Relaxed structures: B2NP

In B2NP, every B atom was replaced by Al or Ga. Each began in the structure of B2NP, and the atoms and the lattice relaxed within its symmetry.

B2NP (P-6m2), unstable to distortion according to a learned potential, relaxed in r2SCAN+D3(BJ) (our DFT code):
{"group": "P-6m2", "cell": {"a": 2.907, "c": 7.255}, "sites": [["B", "1b", 0, 0, 0.5], ["B", "1e", "2/3", "1/3", 0], ["N", "1a", 0, 0, 0], ["P", "1d", "1/3", "2/3", 0.5]]}

B2NP (P-6m2), unstable to distortion according to a learned potential, relaxed in LDA (Quantum ESPRESSO):
{"group": "P-6m2", "cell": {"a": 2.892, "c": 7.147}, "sites": [["B", "1b", 0, 0, 0.5], ["B", "1e", "2/3", "1/3", 0], ["N", "1a", 0, 0, 0], ["P", "1d", "1/3", "2/3", 0.5]]}

B2NP (P-6m2), unstable to distortion according to a learned potential, relaxed in r2SCAN+D4 (our DFT code):
{"group": "P-6m2", "cell": {"a": 2.908, "c": 7.29}, "sites": [["B", "1b", 0, 0, 0.5], ["B", "1e", "2/3", "1/3", 0], ["N", "1a", 0, 0, 0], ["P", "1d", "1/3", "2/3", 0.5]]}

B2NP (P-6m2), unstable to distortion according to a learned potential, relaxed in vdW-DF2 (SIESTA):
{"group": "P-6m2", "cell": {"a": 2.983, "c": 7.239}, "sites": [["B", "1b", 0, 0, 0.5], ["B", "1e", "2/3", "1/3", 0], ["N", "1a", 0, 0, 0], ["P", "1d", "1/3", "2/3", 0.5]]}

Ga2NP (P-6m2), unstable to distortion according to a learned potential, relaxed in r2SCAN+D3(BJ) (our DFT code) (doubtful):
{"group": "P-6m2", "cell": {"a": 3.616, "c": 6.189}, "sites": [["Ga", "1b", 0, 0, 0.5], ["Ga", "1e", "2/3", "1/3", 0], ["N", "1a", 0, 0, 0], ["P", "1d", "1/3", "2/3", 0.5]]}

Ga2NP (P-6m2), unstable to distortion according to a learned potential, relaxed in PBE+D3(BJ) (VASP) (doubtful: it relaxed to a cell whose proportions differ from the given one's by over 8%):
{"group": "P-6m2", "cell": {"a": 3.674, "c": 5.749}, "sites": [["Ga", "1b", 0, 0, 0.5], ["Ga", "1e", "2/3", "1/3", 0], ["N", "1a", 0, 0, 0], ["P", "1d", "1/3", "2/3", 0.5]]}

Ga2NP (P-6m2), unstable to distortion according to a learned potential, relaxed in LDA (Quantum ESPRESSO) (doubtful: it relaxed to a cell whose proportions differ from the given one's by over 8%):
{"group": "P-6m2", "cell": {"a": 3.626, "c": 5.606}, "sites": [["Ga", "1b", 0, 0, 0.5], ["Ga", "1e", "2/3", "1/3", 0], ["N", "1a", 0, 0, 0], ["P", "1d", "1/3", "2/3", 0.5]]}

Ga2NP (P-6m2), unstable to distortion according to a learned potential, relaxed in r2SCAN+D4 (our DFT code):
{"group": "P-6m2", "cell": {"a": 3.616, "c": 6.19}, "sites": [["Ga", "1b", 0, 0, 0.5], ["Ga", "1e", "2/3", "1/3", 0], ["N", "1a", 0, 0, 0], ["P", "1d", "1/3", "2/3", 0.5]]}

Ga2NP (P-6m2), unstable to distortion according to a learned potential, relaxed in vdW-DF2 (SIESTA) (doubtful: it relaxed to a cell whose proportions differ from the given one's by over 8%):
{"group": "P-6m2", "cell": {"a": 3.758, "c": 7.237}, "sites": [["Ga", "1b", 0, 0, 0.5], ["Ga", "1e", "2/3", "1/3", 0], ["N", "1a", 0, 0, 0], ["P", "1d", "1/3", "2/3", 0.5]]}
